Relaxed structures: SrPd2In

In SrPd2In, every In atom was replaced by Zn or Ga. Each began in the structure of SrPd2In, and the atoms and the lattice relaxed within its symmetry.

SrPd2In (R-3m), relaxed in BEEF-vdW (VASP):
{"group": "R-3m", "cell": {"a": 4.722, "c": 15.453}, "sites": [["In", "3b", 0, 0, 0.5], ["Pd", "6c", 0, 0, 0.2029], ["Sr", "3a", 0, 0, 0]]}

SrPd2In (R-3m), relaxed in LDA (Quantum ESPRESSO):
{"group": "R-3m", "cell": {"a": 4.541, "c": 14.972}, "sites": [["In", "3b", 0, 0, 0.5], ["Pd", "6c", 0, 0, 0.2003], ["Sr", "3a", 0, 0, 0]]}

SrPd2In (R-3m), relaxed in HSE06 (our DFT code):
{"group": "R-3m", "cell": {"a": 4.653, "c": 15.498}, "sites": [["In", "3b", 0, 0, 0.5], ["Pd", "6c", 0, 0, 0.1979], ["Sr", "3a", 0, 0, 0]]}

SrPd2Zn (R-3m), relaxed in PBEsol (our DFT code):
{"group": "R-3m", "cell": {"a": 4.373, "c": 15.315}, "sites": [["Pd", "6c", 0, 0, 0.1989], ["Sr", "3a", 0, 0, 0], ["Zn", "3b", 0, 0, 0.5]]}

SrPd2Zn (R-3m), relaxed in BEEF-vdW (VASP):
{"group": "R-3m", "cell": {"a": 4.502, "c": 15.528}, "sites": [["Pd", "6c", 0, 0, 0.2014], ["Sr", "3a", 0, 0, 0], ["Zn", "3b", 0, 0, 0.5]]}

SrPd2Zn (R-3m), relaxed in r2SCAN+SOC (our DFT code):
{"group": "R-3m", "cell": {"a": 4.403, "c": 15.506}, "sites": [["Pd", "6c", 0, 0, 0.1984], ["Sr", "3a", 0, 0, 0], ["Zn", "3b", 0, 0, 0.5]]}

SrPd2Zn (R-3m), relaxed in HSE06 (our DFT code):
{"group": "R-3m", "cell": {"a": 4.444, "c": 15.47}, "sites": [["Pd", "6c", 0, 0, 0.1991], ["Sr", "3a", 0, 0, 0], ["Zn", "3b", 0, 0, 0.5]]}

SrPd2Ga (R-3m), relaxed in PBEsol (our DFT code):
{"group": "R-3m", "cell": {"a": 4.353, "c": 15.653}, "sites": [["Ga", "3b", 0, 0, 0.5], ["Pd", "6c", 0, 0, 0.1993], ["Sr", "3a", 0, 0, 0]]}

SrPd2Ga (R-3m), relaxed in BEEF-vdW (VASP):
{"group": "R-3m", "cell": {"a": 4.467, "c": 15.868}, "sites": [["Ga", "3b", 0, 0, 0.5], ["Pd", "6c", 0, 0, 0.2015], ["Sr", "3a", 0, 0, 0]]}

SrPd2Ga (R-3m), relaxed in LDA (Quantum ESPRESSO):
{"group": "R-3m", "cell": {"a": 4.305, "c": 15.371}, "sites": [["Ga", "3b", 0, 0, 0.5], ["Pd", "6c", 0, 0, 0.2006], ["Sr", "3a", 0, 0, 0]]}

SrPd2Ga (R-3m), relaxed in r2SCAN+SOC (our DFT code):
{"group": "R-3m", "cell": {"a": 4.377, "c": 15.905}, "sites": [["Ga", "3b", 0, 0, 0.5], ["Pd", "6c", 0, 0, 0.1987], ["Sr", "3a", 0, 0, 0]]}

SrPd2Ga (R-3m), relaxed in HSE06 (our DFT code):
{"group": "R-3m", "cell": {"a": 4.42, "c": 15.722}, "sites": [["Ga", "3b", 0, 0, 0.5], ["Pd", "6c", 0, 0, 0.1982], ["Sr", "3a", 0, 0, 0]]}
